Relaxed structures: W3MoSi8

In W3MoSi8, one W atom in 6 (site 1 of 2) was replaced by Mn, Nb or Hf. All runs used one cell of 24 atoms, in which the atoms and the lattice relaxed.

Mn substituting for W (site 1 of 2) in W3MoSi8 (P2/m), 1 in 6, spin-polarized, relaxed in PBEsol:
24
Lattice="-0.0127 4.4897 4.5024 -0.0127 4.4897 -4.5024 -7.7816 -4.4869 0" pbc="T T T"
Mo -3.889 0.013 -2.256
Si -2.594 2.272 -2.291
Si -1.33 4.467 -2.291
W -0.026 6.722 -2.255
Si -6.49 0 -2.247
Si -5.198 2.247 -2.247
W -5.835 -3.365 0
Si -7.144 -1.122 0
Si -4.489 -1.106 0
Mn -1.952 -1.12 0
W -5.845 1.124 0
Si -3.234 1.089 0
Si -0.669 1.105 0
Si -7.204 3.356 0
Si -4.55 3.373 0
W -1.96 3.369 0
Si -3.254 5.628 0
Si -0.687 5.646 0
Si -6.49 0 2.247
Si -5.198 2.247 2.247
Mo -3.889 0.013 2.256
Si -2.594 2.272 2.291
Si -1.33 4.467 2.291
W -0.026 6.722 2.255

Nb substituting for W (site 1 of 2) in W3MoSi8 (P2/m), 1 in 6, relaxed in PBEsol:
24
Lattice="-0.0028 4.5376 4.5322 -0.0028 4.5376 -4.5322 -7.8506 -4.5521 0" pbc="T T T"
Si -6.537 -0.006 -2.264
Mo -3.938 -0.008 -2.271
Si -5.236 2.25 -2.265
W -7.845 2.255 -2.27
Si -2.62 2.271 -2.258
Si -1.318 4.531 -2.259
W -5.888 -3.414 0
Si -7.203 -1.156 0
Si -4.583 -1.135 0
Nb -1.964 -1.139 0
W -5.889 1.124 0
Si -3.284 1.125 0
Si -0.656 1.142 0
Si -7.195 3.383 0
Si -4.573 3.405 0
W -1.966 3.4 0
Si -3.281 5.657 0
Si -0.651 5.673 0
Si -6.537 -0.006 2.264
Mo -3.938 -0.008 2.271
Si -5.236 2.25 2.265
W -7.845 2.255 2.27
Si -2.62 2.271 2.258
Si -1.318 4.531 2.259

Hf substituting for W (site 1 of 2) in W3MoSi8 (P2/m), 1 in 6, relaxed in PBEsol:
24
Lattice="-0.0005 4.5561 4.5465 -0.0005 4.5561 -4.5465 -7.8798 -4.5746 0" pbc="T T T"
Si -6.557 -0.009 -2.268
Mo -3.953 -0.015 -2.275
W -7.869 2.265 -2.273
Si -5.254 2.256 -2.269
Si -2.634 2.273 -2.242
Si -1.314 4.554 -2.242
W -5.912 -3.43 0
Si -7.232 -1.165 0
Si -4.623 -1.141 0
W -5.908 1.126 0
Si -3.309 1.143 0
Si -0.658 1.152 0
Si -7.195 3.391 0
Si -4.583 3.418 0
W -1.971 3.413 0
Si -3.29 5.673 0
Si -0.634 5.681 0
Hf -1.97 7.967 0
Si -2.634 2.273 2.242
Si -1.314 4.554 2.242
Si -6.557 -0.009 2.268
Mo -3.953 -0.015 2.275
W -7.869 2.265 2.273
Si -5.254 2.256 2.269
